Relaxed structures: TiPdZn2

One point defect at a time was put into TiPdZn2: Ti vacancy; Zn vacancy (next to 4 Pd and 4 Zn); Pd-on-Zn antisite (next to 4 Pd and 4 Zn). The perfect cell has 32 atoms. Its lattice was held, and the atoms relaxed.

TiPdZn2 (F-43m), relaxed in PBEsol:
{"group": "F-43m", "cell": {"a": 6.108}, "sites": [["Pd", "4d", 0.25, 0.25, 0.75], ["Ti", "4a", 0, 0, 0], ["Zn", "4b", 0, 0, 0.5], ["Zn", "4c", 0.25, 0.25, 0.25]]}

A neutral Ti vacancy in TiPdZn2 (F-43m), 32-atom cell, relaxed in r2SCAN:
{"group": "F-43m", "cell": {"a": 12.286}, "sites": [["Pd", "16e", 0.1253, 0.1253, 0.6253], ["Pd", "16e", 0.1271, 0.1271, 0.1271], ["Ti", "4b", 0, 0, 0.5], ["Ti", "24g", 0.0119, 0.25, 0.75], ["Zn", "4c", 0.25, 0.25, 0.25], ["Zn", "4d", 0.25, 0.25, 0.75], ["Zn", "16e", 0.0909, 0.0909, 0.9091], ["Zn", "16e", 0.1279, 0.1279, 0.3721], ["Zn", "24f", 0, 0, 0.2565]]}

A neutral Ti vacancy in TiPdZn2 (F-43m), 32-atom cell, relaxed in PBEsol:
{"group": "F-43m", "cell": {"a": 12.215}, "sites": [["Pd", "16e", 0.125, 0.125, 0.625], ["Pd", "16e", 0.1271, 0.1271, 0.1271], ["Ti", "4b", 0, 0, 0.5], ["Ti", "24g", 0.0118, 0.25, 0.75], ["Zn", "4c", 0.25, 0.25, 0.25], ["Zn", "4d", 0.25, 0.25, 0.75], ["Zn", "16e", 0.0912, 0.0912, 0.9088], ["Zn", "16e", 0.128, 0.128, 0.372], ["Zn", "24f", 0, 0, 0.2564]]}

A neutral Zn vacancy (next to 4 Pd and 4 Zn) in TiPdZn2 (F-43m), 32-atom cell, relaxed in r2SCAN:
{"group": "F-43m", "cell": {"a": 12.286}, "sites": [["Pd", "16e", 0.1247, 0.1247, 0.1247], ["Pd", "16e", 0.13, 0.13, 0.63], ["Ti", "4a", 0, 0, 0], ["Ti", "4b", 0, 0, 0.5], ["Ti", "24g", 0.0028, 0.25, 0.25], ["Zn", "4c", 0.25, 0.25, 0.25], ["Zn", "16e", 0.1251, 0.1251, 0.3749], ["Zn", "16e", 0.1304, 0.1304, 0.8696], ["Zn", "24f", 0, 0, 0.2507]]}

A neutral Zn vacancy (next to 4 Pd and 4 Zn) in TiPdZn2 (F-43m), 32-atom cell, relaxed in PBEsol:
{"group": "F-43m", "cell": {"a": 12.215}, "sites": [["Pd", "16e", 0.1246, 0.1246, 0.1246], ["Pd", "16e", 0.1301, 0.1301, 0.6301], ["Ti", "4a", 0, 0, 0], ["Ti", "4b", 0, 0, 0.5], ["Ti", "24g", 0.0034, 0.25, 0.25], ["Zn", "4c", 0.25, 0.25, 0.25], ["Zn", "16e", 0.1248, 0.1248, 0.3752], ["Zn", "16e", 0.1319, 0.1319, 0.8681], ["Zn", "24f", 0, 0, 0.2504]]}

A neutral Pd-on-Zn antisite (next to 4 Pd and 4 Zn) in TiPdZn2 (F-43m), 32-atom cell, relaxed in r2SCAN:
{"group": "F-43m", "cell": {"a": 12.286}, "sites": [["Pd", "4d", 0.25, 0.25, 0.75], ["Pd", "16e", 0.1198, 0.1198, 0.6198], ["Pd", "16e", 0.1256, 0.1256, 0.1256], ["Ti", "4a", 0, 0, 0], ["Ti", "4b", 0, 0, 0.5], ["Ti", "24g", 0.0016, 0.25, 0.75], ["Zn", "4c", 0.25, 0.25, 0.25], ["Zn", "16e", 0.1249, 0.1249, 0.3751], ["Zn", "16e", 0.1256, 0.1256, 0.8744], ["Zn", "24f", 0, 0, 0.248]]}

A neutral Pd-on-Zn antisite (next to 4 Pd and 4 Zn) in TiPdZn2 (F-43m), 32-atom cell, relaxed in PBEsol:
{"group": "F-43m", "cell": {"a": 12.215}, "sites": [["Pd", "4d", 0.25, 0.25, 0.75], ["Pd", "16e", 0.12, 0.12, 0.62], ["Pd", "16e", 0.1256, 0.1256, 0.1256], ["Ti", "4a", 0, 0, 0], ["Ti", "4b", 0, 0, 0.5], ["Ti", "24g", 0.0017, 0.25, 0.75], ["Zn", "4c", 0.25, 0.25, 0.25], ["Zn", "16e", 0.1249, 0.1249, 0.3751], ["Zn", "16e", 0.1255, 0.1255, 0.8745], ["Zn", "24f", 0, 0, 0.2481]]}
